Relaxed structures: Ti5NbC2As2

In Ti5NbC2As2, every Ti atom was replaced by V, Zr or Ta. Each began in the structure of Ti5NbC2As2, and the atoms and the lattice relaxed within its symmetry.

NbV5C2As2 (Amm2), relaxed in PBEsol (VASP):
{"group": "Amm2", "cell": {"a": 7.899, "b": 3.133, "c": 9.831}, "sites": [["As", "2a", 0, 0, 0.2423], ["As", "2b", 0.5, 0, 0.7468], ["C", "4c", 0.2599, 0, 0.0018], ["Nb", "2a", 0, 0, 0.951], ["V", "2b", 0.5, 0, 0.049], ["V", "4c", 0.2107, 0, 0.6321], ["V", "4c", 0.3043, 0, 0.3715]]}

Zr5NbC2As2 (Amm2), relaxed in PBEsol (VASP):
{"group": "Amm2", "cell": {"a": 8.518, "b": 3.454, "c": 11.155}, "sites": [["As", "2a", 0, 0, 0.2617], ["As", "2b", 0.5, 0, 0.7463], ["C", "4c", 0.2437, 0, 0.9994], ["Nb", "2a", 0, 0, 0.9378], ["Zr", "2b", 0.5, 0, 0.0583], ["Zr", "4c", 0.1896, 0, 0.6299], ["Zr", "4c", 0.3005, 0, 0.3686]]}

Ta5NbC2As2 (Amm2), relaxed in PBEsol (VASP):
{"group": "Amm2", "cell": {"a": 8.137, "b": 3.302, "c": 10.774}, "sites": [["As", "2a", 0, 0, 0.2586], ["As", "2b", 0.5, 0, 0.7406], ["C", "4c", 0.2498, 0, 0.0001], ["Nb", "2a", 0, 0, 0.9456], ["Ta", "2b", 0.5, 0, 0.0529], ["Ta", "4c", 0.1951, 0, 0.63], ["Ta", "4c", 0.3057, 0, 0.3711]]}

Zr5NbC2As2 (Amm2), held on the lattice of Ti5NbC2As2, relaxed in r2SCAN (VASP):
{"group": "Amm2", "cell": {"a": 8.176, "b": 3.293, "c": 10.31}, "sites": [["As", "2a", 0, 0, 0.2578], ["As", "2b", 0.5, 0, 0.7483], ["C", "4c", 0.2448, 0, 0.9997], ["Nb", "2a", 0, 0, 0.9408], ["Zr", "2b", 0.5, 0, 0.0559], ["Zr", "4c", 0.1927, 0, 0.6347], ["Zr", "4c", 0.3003, 0, 0.3641]]}

Zr5NbC2As2 (Amm2), held on the lattice of Ti5NbC2As2, relaxed in PBEsol (VASP):
{"group": "Amm2", "cell": {"a": 8.137, "b": 3.265, "c": 10.181}, "sites": [["As", "2a", 0, 0, 0.2574], ["As", "2b", 0.5, 0, 0.7486], ["C", "4c", 0.2451, 0, 0.9997], ["Nb", "2a", 0, 0, 0.9422], ["Zr", "2b", 0.5, 0, 0.055], ["Zr", "4c", 0.1931, 0, 0.6351], ["Zr", "4c", 0.3, 0, 0.3636]]}
